Relaxed structures: Mg2GeO4

The crystal structure of Mg2GeO4 was changed from Fd-3m to Imma or Fddd. The composition was held, and the atoms and the lattice relaxed within each structure's symmetry.

Mg2GeO4 (Fddd), relaxed in PBEsol (VASP):
{"group": "Fddd", "origin": 2, "cell": {"a": 5.982, "b": 9.613, "c": 10.821}, "sites": [["Ge", "8b", 0.125, 0.125, 0.625], ["Mg", "16f", 0.125, 0.3183, 0.125], ["O", "32h", 0.0348, 0.2518, 0.9573]]}
